Relaxed structures: Ta8Nb2C5

In Ta8Nb2C5, one Ta atom in 16 (site 1 of 4) was replaced by Ti, Mn or Hf. All runs used one cell of 30 atoms, in which the atoms and the lattice relaxed.

Ta8Nb2C5 (P-1), relaxed in r2SCAN:
{"group": "P-1", "cell": {"a": 3.116, "b": 7.32, "c": 9.615, "alpha": 74.19, "beta": 80.69, "gamma": 89.98}, "sites": [["C", "1a", 0, 0, 0], ["C", "2i", 0.1996, 0.6021, 0.6008], ["C", "2i", 0.4001, 0.2001, 0.1998], ["Nb", "2i", 0.3167, 0.6175, 0.366], ["Ta", "2i", 0.0826, 0.5815, 0.835], ["Ta", "2i", 0.1168, 0.0182, 0.7659], ["Ta", "2i", 0.2831, 0.1809, 0.4342], ["Ta", "2i", 0.4829, 0.7816, 0.0346]]}

Ta8Nb2C5 (P-1), relaxed in PBEsol:
{"group": "P-1", "cell": {"a": 3.099, "b": 7.285, "c": 9.564, "alpha": 74.23, "beta": 80.7, "gamma": 89.99}, "sites": [["C", "1a", 0, 0, 0], ["C", "2i", 0.1997, 0.6017, 0.6006], ["C", "2i", 0.4001, 0.2, 0.1998], ["Nb", "2i", 0.3166, 0.6166, 0.3664], ["Ta", "2i", 0.0827, 0.5818, 0.8349], ["Ta", "2i", 0.1169, 0.018, 0.7659], ["Ta", "2i", 0.2831, 0.1813, 0.4341], ["Ta", "2i", 0.4829, 0.7819, 0.0345]]}

Ta8Nb2C5 (P-1), relaxed in HSE06:
{"group": "P-1", "cell": {"a": 3.107, "b": 7.302, "c": 9.591, "alpha": 74.31, "beta": 80.7, "gamma": 89.97}, "sites": [["C", "1a", 0, 0, 0], ["C", "2i", 0.1998, 0.6013, 0.6004], ["C", "2i", 0.4001, 0.2, 0.2], ["Nb", "2i", 0.3161, 0.6164, 0.3668], ["Ta", "2i", 0.0831, 0.5819, 0.8344], ["Ta", "2i", 0.1165, 0.018, 0.7661], ["Ta", "2i", 0.2834, 0.1818, 0.434], ["Ta", "2i", 0.4833, 0.7821, 0.0342]]}

Ti substituting for Ta (site 1 of 4) in Ta8Nb2C5 (P-1), 1 in 16, relaxed in r2SCAN:
30
Lattice="0.0002 6.2233 0.001 2.0227 -0.001 -7.0342 -9.4765 -1.5561 -0.0115" pbc="T T T"
Ta -5.281 1.559 -6.919
Ta -5.281 4.661 -6.918
Ta -2.455 1.555 -5.765
Ta -2.458 4.667 -5.766
C -0.274 1.555 -5.628
C -0.274 4.667 -5.632
Ta -7.561 -0.002 -5.505
Ta -7.562 3.11 -5.516
Nb -4.762 0 -4.348
Nb -4.76 3.111 -4.347
C -2.565 0 -4.24
C -2.565 3.111 -4.239
Ta -0.379 -0.004 -4.093
Ta -0.378 3.114 -4.093
Ta -7.081 1.563 -2.947
Ta -7.08 4.66 -2.947
C -4.891 1.555 -2.805
C -4.887 4.668 -2.805
Nb -2.687 1.555 -2.694
Nb -2.688 4.667 -2.693
Ta 0.108 1.555 -1.536
Ti 0.124 4.667 -1.511
C -7.183 0 -1.418
C -7.186 3.111 -1.418
Ta -5.002 0.001 -1.278
Ta -4.994 3.11 -1.276
Ta -2.174 -0.004 -0.135
Ta -2.173 3.116 -0.134
C -0.001 3.114 -0.008
C -0.002 6.221 -0.007

Ti substituting for Ta (site 1 of 4) in Ta8Nb2C5 (P-1), 1 in 16, relaxed in PBEsol:
30
Lattice="-0.0013 6.1887 -0.0006 2.0086 0.0002 -6.9984 -9.4252 -1.5451 -0.0154" pbc="T T T"
Ta -5.256 1.554 -6.888
Ta -5.256 4.639 -6.888
Ta -2.445 1.548 -5.735
Ta -2.448 4.642 -5.737
C -0.276 1.548 -5.602
C -0.276 4.642 -5.605
Ta -7.523 0.003 -5.485
Ta -7.525 3.097 -5.495
Nb -4.736 0.001 -4.324
Nb -4.734 3.095 -4.324
C -2.555 0.001 -4.216
C -2.555 3.095 -4.216
Ta -0.38 -0.002 -4.073
Ta -0.38 3.098 -4.074
Ta -7.043 1.555 -2.935
Ta -7.042 4.636 -2.936
C -4.865 1.548 -2.797
C -4.861 4.643 -2.798
Nb -2.678 1.549 -2.687
Nb -2.679 4.643 -2.686
Ta 0.107 1.546 -1.528
Ti 0.124 4.641 -1.501
C -7.145 0.002 -1.414
C -7.151 3.096 -1.415
Ta -4.976 0.003 -1.276
Ta -4.97 3.095 -1.275
Ta -2.162 -0.005 -0.134
Ta -2.162 3.098 -0.135
C -0.002 3.098 -0.011
C -0.003 6.185 -0.011

Ti substituting for Ta (site 1 of 4) in Ta8Nb2C5 (P-1), 1 in 16, relaxed in HSE06:
30
Lattice="0.0023 6.2028 0.0035 2.0113 -0.0032 -7.0182 -9.45 -1.5543 -0.0196" pbc="T T T"
Ta -5.271 1.548 -6.908
Ta -5.27 4.641 -6.906
Ta -2.453 1.548 -5.748
Ta -2.455 4.649 -5.748
C -0.279 1.547 -5.617
C -0.279 4.648 -5.619
Ta -7.547 -0.008 -5.504
Ta -7.547 3.093 -5.511
Nb -4.749 -0.002 -4.335
Nb -4.745 3.1 -4.333
C -2.566 -0.004 -4.227
C -2.564 3.098 -4.225
Ta -0.385 -0.009 -4.087
Ta -0.383 3.101 -4.085
Ta -7.059 1.556 -2.943
Ta -7.057 4.643 -2.942
C -4.874 1.548 -2.808
C -4.869 4.649 -2.807
Nb -2.684 1.546 -2.696
Nb -2.683 4.648 -2.695
Ta 0.111 1.551 -1.531
Ti 0.13 4.653 -1.501
C -7.161 -0.003 -1.421
C -7.169 3.098 -1.42
Ta -4.988 -0.003 -1.285
Ta -4.98 3.097 -1.282
Ta -2.166 -0.005 -0.136
Ta -2.165 3.106 -0.135
C 0 3.107 -0.011
C 0.001 6.197 -0.009

Mn substituting for Ta (site 1 of 4) in Ta8Nb2C5 (P-1), 1 in 16, spin-polarized, relaxed in r2SCAN:
30
Lattice="0 6.2113 0.0001 2.0267 -0.0001 -7.0225 -9.46 -1.5528 -0.001" pbc="T T T"
Ta -5.272 1.562 -6.906
Ta -5.27 4.65 -6.907
Ta -2.447 1.552 -5.75
Ta -2.451 4.658 -5.753
C -0.266 1.552 -5.613
C -0.264 4.658 -5.628
Ta -7.538 0 -5.466
Ta -7.538 3.105 -5.513
Nb -4.752 -0.001 -4.337
Nb -4.747 3.107 -4.332
C -2.557 0.001 -4.23
C -2.556 3.103 -4.231
Ta -0.377 -0.016 -4.079
Ta -0.376 3.12 -4.077
Ta -7.072 1.572 -2.929
Ta -7.07 4.64 -2.933
C -4.887 1.553 -2.794
C -4.876 4.659 -2.794
Nb -2.68 1.551 -2.687
Nb -2.663 4.66 -2.685
Ta 0.103 1.553 -1.532
Mn 0.136 4.659 -1.497
C -7.177 0 -1.413
C -7.172 3.107 -1.413
Ta -4.998 0.002 -1.271
Ta -4.969 3.104 -1.266
Ta -2.159 -0.004 -0.138
Ta -2.162 3.109 -0.138
C -0.005 0.005 -0.007
C -0.006 3.1 -0.006

Mn substituting for Ta (site 1 of 4) in Ta8Nb2C5 (P-1), 1 in 16, spin-polarized, relaxed in PBEsol:
30
Lattice="0.0009 6.1678 0.0006 2.0142 -0.0004 -6.9741 -9.3989 -1.5433 -0.0003" pbc="T T T"
Ta -5.238 1.55 -6.864
Ta -5.233 4.615 -6.865
Ta -2.429 1.541 -5.708
Ta -2.426 4.625 -5.707
C -0.264 1.541 -5.576
C -0.256 4.624 -5.581
Ta -7.49 -0.003 -5.458
Ta -7.491 3.082 -5.475
Nb -4.715 -0.002 -4.307
Nb -4.714 3.086 -4.303
C -2.539 0 -4.191
C -2.538 3.082 -4.192
Ta -0.373 -0.013 -4.039
Ta -0.371 3.095 -4.038
Ta -7.029 1.555 -2.914
Ta -7.023 4.612 -2.916
C -4.86 1.542 -2.78
C -4.842 4.625 -2.779
Nb -2.678 1.541 -2.672
Nb -2.648 4.624 -2.659
Ta 0.098 1.542 -1.528
C -7.131 -0.001 -1.402
C -7.152 3.084 -1.407
Mn 0.188 4.627 -1.398
Ta -4.961 0 -1.263
Ta -4.958 3.083 -1.26
Ta -2.147 -0.007 -0.14
Ta -2.15 3.089 -0.141
C -0.003 3.1 -0.034
C 0 6.151 -0.034

Mn substituting for Ta (site 1 of 4) in Ta8Nb2C5 (P-1), 1 in 16, spin-polarized, relaxed in HSE06:
30
Lattice="-0.0005 6.1996 -0.0003 2.0207 0.0001 -7.0185 -9.4492 -1.5491 -0.0059" pbc="T T T"
C 2.014 0.021 -7.007
C 2.013 3.078 -7.006
Ta -5.273 1.56 -6.906
Ta -5.272 4.641 -6.907
Ta -2.45 1.55 -5.744
Ta -2.455 4.649 -5.749
C -0.272 1.549 -5.614
C -0.272 4.65 -5.63
Ta -7.535 0.001 -5.46
Ta -7.537 3.1 -5.519
Nb -4.746 0.002 -4.328
Nb -4.739 3.101 -4.323
C -2.563 0.002 -4.227
C -2.562 3.098 -4.228
Ta -0.386 -0.014 -4.091
Ta -0.384 3.114 -4.089
Ta -7.058 1.572 -2.922
Ta -7.059 4.63 -2.926
C -4.874 1.551 -2.799
C -4.867 4.651 -2.8
Nb -2.674 1.548 -2.694
Nb -2.674 4.652 -2.7
Ta 0.109 1.549 -1.524
Mn 0.113 4.65 -1.534
C -7.165 0.001 -1.414
C -7.138 3.102 -1.413
Ta -4.994 0.003 -1.278
Ta -4.954 3.098 -1.274
Ta -2.155 -0.005 -0.136
Ta -2.156 3.104 -0.136

Hf substituting for Ta (site 1 of 4) in Ta8Nb2C5 (P-1), 1 in 16, relaxed in r2SCAN:
30
Lattice="0.0016 6.2441 0.002 2.0303 -0.0018 -7.0623 -9.5058 -1.5634 -0.0099" pbc="T T T"
C -7.478 -1.546 -7.047
C -7.476 1.537 -7.046
Ta -5.288 1.559 -6.937
Ta -5.287 4.676 -6.936
Ta -2.471 1.56 -5.787
Ta -2.47 4.681 -5.79
C -0.278 1.559 -5.657
C -0.282 4.681 -5.657
Ta -7.584 -0.005 -5.514
Ta -7.588 3.117 -5.52
Nb -4.775 0.001 -4.362
Nb -4.772 3.118 -4.36
C -2.577 -0.002 -4.264
C -2.576 3.12 -4.263
Ta -0.388 0.005 -4.135
Ta -0.387 3.112 -4.134
Ta -7.083 1.559 -2.954
Ta -7.083 4.682 -2.953
C -4.894 1.559 -2.813
C -4.902 4.682 -2.815
Nb -2.682 1.558 -2.706
Nb -2.718 4.682 -2.722
Hf 0.088 4.684 -1.574
Ta 0.12 1.561 -1.532
C -7.197 -0.002 -1.417
C -7.168 3.119 -1.415
Ta -5.013 -0.001 -1.284
Ta -4.997 3.118 -1.283
Ta -2.192 0 -0.126
Ta -2.189 3.122 -0.124

Hf substituting for Ta (site 1 of 4) in Ta8Nb2C5 (P-1), 1 in 16, relaxed in PBEsol:
30
Lattice="-0.0007 6.2095 -0.0002 2.0155 0 -7.0249 -9.4544 -1.5513 -0.0145" pbc="T T T"
C -7.441 -1.533 -7.016
C -7.441 1.535 -7.016
Ta -5.264 1.556 -6.906
Ta -5.266 4.655 -6.905
Ta -2.461 1.553 -5.758
Ta -2.461 4.657 -5.76
C -0.28 1.552 -5.63
C -0.285 4.657 -5.63
Ta -7.548 0.001 -5.491
Ta -7.552 3.106 -5.499
Nb -4.748 0.003 -4.338
Nb -4.746 3.103 -4.337
C -2.567 0.001 -4.239
C -2.567 3.106 -4.239
Ta -0.39 0.008 -4.115
Ta -0.39 3.097 -4.115
Ta -7.044 1.553 -2.941
Ta -7.047 4.658 -2.942
C -4.867 1.553 -2.804
C -4.877 4.658 -2.808
Nb -2.673 1.552 -2.699
Nb -2.71 4.659 -2.715
Hf 0.085 4.657 -1.569
Ta 0.12 1.552 -1.523
C -7.159 0.001 -1.413
C -7.133 3.105 -1.413
Ta -4.987 0.003 -1.281
Ta -4.973 3.104 -1.282
Ta -2.18 0 -0.126
Ta -2.178 3.105 -0.125

Hf substituting for Ta (site 1 of 4) in Ta8Nb2C5 (P-1), 1 in 16, relaxed in HSE06:
30
Lattice="0.0037 6.2233 0.0044 2.019 -0.0038 -7.0485 -9.4804 -1.5615 -0.0182" pbc="T T T"
C -7.464 -1.545 -7.04
C -7.462 1.526 -7.039
Ta -5.279 1.548 -6.929
Ta -5.278 4.655 -6.927
Ta -2.47 1.552 -5.773
Ta -2.468 4.664 -5.774
C -0.284 1.551 -5.648
C -0.287 4.663 -5.647
Ta -7.572 -0.011 -5.512
Ta -7.574 3.1 -5.519
Nb -4.762 0 -4.351
C -2.578 -0.005 -4.253
Nb -4.758 3.106 -4.348
C -2.577 3.107 -4.25
Ta -0.395 0.001 -4.133
Ta -0.393 3.099 -4.13
Ta -7.061 1.552 -2.949
Ta -7.06 4.665 -2.947
C -4.877 1.551 -2.818
C -4.884 4.663 -2.819
Nb -2.68 1.548 -2.711
Nb -2.714 4.662 -2.726
Hf 0.09 4.669 -1.569
Ta 0.122 1.557 -1.525
C -7.176 -0.004 -1.419
C -7.145 3.106 -1.417
Ta -5 -0.004 -1.292
Ta -4.981 3.105 -1.291
Ta -2.185 0.001 -0.126
Ta -2.18 3.112 -0.123
